Relaxed structures: CaHfNi2C2

Biaxial strain was applied to CaHfNi2C2 in the (001) plane. Positive strain is tensile. Indices refer to the conventional cell of the ordered crystal (P-4m2). The atoms and the rest of the lattice relaxed, so that the only stress is the imposed one.

CaHfNi2C2 (P-4m2), -1% biaxial strain in the (001) plane, relaxed in LDA:
{"group": "P-4m2", "cell": {"a": 3.493, "c": 6.598}, "sites": [["C", "2g", 0, 0.5, 0.7823], ["Ca", "1d", 0, 0, 0.5], ["Hf", "1a", 0, 0, 0], ["Ni", "2f", 0.5, 0.5, 0.2053]]}

CaHfNi2C2 (P-4m2), -2% biaxial strain in the (001) plane, relaxed in LDA:
{"group": "P-4m2", "cell": {"a": 3.458, "c": 6.639}, "sites": [["C", "2g", 0, 0.5, 0.7809], ["Ca", "1d", 0, 0, 0.5], ["Hf", "1a", 0, 0, 0], ["Ni", "2f", 0.5, 0.5, 0.2066]]}

CaHfNi2C2 (P-4m2), -3% biaxial strain in the (001) plane, relaxed in LDA:
{"group": "P-4m2", "cell": {"a": 3.422, "c": 6.683}, "sites": [["C", "2g", 0, 0.5, 0.7795], ["Ca", "1d", 0, 0, 0.5], ["Hf", "1a", 0, 0, 0], ["Ni", "2f", 0.5, 0.5, 0.2079]]}

CaHfNi2C2 (P-4m2), -3% biaxial strain in the (001) plane, other dimensions held, relaxed in LDA:
{"group": "P-4m2", "cell": {"a": 3.422, "c": 6.56}, "sites": [["C", "2g", 0, 0.5, 0.7782], ["Ca", "1d", 0, 0, 0.5], ["Hf", "1a", 0, 0, 0], ["Ni", "2f", 0.5, 0.5, 0.209]]}
